Relaxed structures: La2RuFeSi4

One point defect at a time was put into La2RuFeSi4: Fe-on-Si antisite (site 2 of 4); Ru-on-Fe antisite; Ru vacancy. The perfect cell has 32 atoms. Its lattice was held, and the atoms relaxed.

A neutral Fe-on-Si antisite (site 2 of 4) in La2RuFeSi4 (Amm2), 32-atom cell, spin-polarized, relaxed in PBEsol:
32
Lattice="0 8.3922 0 -8.1556 -4.1961 0 4.0778 2.098 8.4704" pbc="T T T"
La -8.147 0.003 0.007
La -4.078 0 0.037
La -0.009 -0.003 0.007
La -4.078 4.196 0.022
Si -6.138 -2.103 1.374
Si -6.135 2.102 1.378
Si -2.018 2.103 1.374
Si -2.021 6.291 1.378
Ru -6.124 4.196 2.442
Ru -2.032 4.197 2.442
Fe -4.079 -2.072 2.464
Ru -6.062 -0.001 2.454
Ru -2.093 0.001 2.454
Fe -4.077 2.072 2.464
Fe 0 2.098 2.459
Fe 0 6.294 2.454
Si -0.016 -0.001 3.516
Si -4.078 4.196 3.517
Si 0.016 4.197 3.516
Fe -4.078 0 3.686
La -2.036 2.099 4.886
La 2.036 2.097 4.886
La -2.036 6.292 4.888
La 2.036 6.296 4.888
Si -4.078 0 6.005
Si -0.012 -0.002 6.057
Si -4.078 4.196 6.052
Si 0.012 4.198 6.057
Si -2.052 0.001 7.327
Si -2.036 4.194 7.322
Si 2.052 4.195 7.327
Si 2.036 8.394 7.322

A neutral Ru-on-Fe antisite in La2RuFeSi4 (Amm2), 32-atom cell, relaxed in PBEsol:
32
Lattice="0 8.3922 0 -8.1556 -4.1961 0 4.0778 2.098 8.4704" pbc="T T T"
La -4.077 0.007 0.012
La 0 0 0
La -4.079 4.189 0.012
La 0 4.196 0.006
Si -6.181 -2.098 1.385
Si -6.122 2.098 1.39
Si -2.033 2.098 1.39
Si -1.975 6.294 1.385
Ru -6.126 0.01 2.446
Ru -2.029 0.01 2.446
Fe -4.078 2.098 2.439
Ru -6.127 4.186 2.446
Ru -2.029 4.186 2.446
Ru -4.078 -2.098 2.458
Fe -0.013 2.098 2.472
Fe 0.013 6.295 2.472
Si 0 0 3.533
Si -4.077 0.056 3.531
Si -4.078 4.14 3.531
Si 0 4.196 3.532
La -2.03 2.098 4.898
La 2.03 2.098 4.897
La -2.03 6.295 4.897
La 2.03 6.294 4.898
Si -4.079 0.003 6.054
Si 0 0 6.065
Si -4.077 4.193 6.054
Si 0 4.196 6.06
Si -2.043 0.001 7.326
Si -2.041 4.195 7.326
Si 2.041 4.198 7.326
Si 2.043 8.391 7.326

A neutral Ru vacancy in La2RuFeSi4 (Amm2), 32-atom cell, relaxed in PBEsol:
31
Lattice="0 8.3922 0 -8.1556 -4.1961 0 4.0778 2.098 8.4704" pbc="T T T"
La -4.076 0.004 0.022
La -4.088 4.192 0.035
La -0.002 4.192 0.022
La 0.01 8.396 0.035
Si -2.039 2.098 1.375
Si -2.039 6.294 1.386
Si -6.111 -1.986 1.57
Si -6.122 1.986 1.57
Fe -4.057 2.125 2.448
Fe -0.021 2.071 2.448
Ru -2.114 0.001 2.456
Ru -6.117 4.196 2.466
Ru -1.963 4.195 2.456
Fe -4.055 6.267 2.463
Fe -0.023 6.322 2.463
Si -4.311 0.004 3.32
Si 0.233 4.192 3.32
Si -0.039 0.004 3.52
Si -4.038 4.192 3.52
La -2.039 2.098 4.884
La 2.044 2.098 4.881
La -2.039 6.294 4.88
La 2.033 6.294 4.881
Si -4.086 0.006 6.019
Si 0.008 4.19 6.019
Si -0.023 0.007 6.074
Si -4.055 4.189 6.074
Si 2.039 4.196 7.319
Si 2.039 8.392 7.325
Si -2.058 0.014 7.38
Si -2.02 4.182 7.38
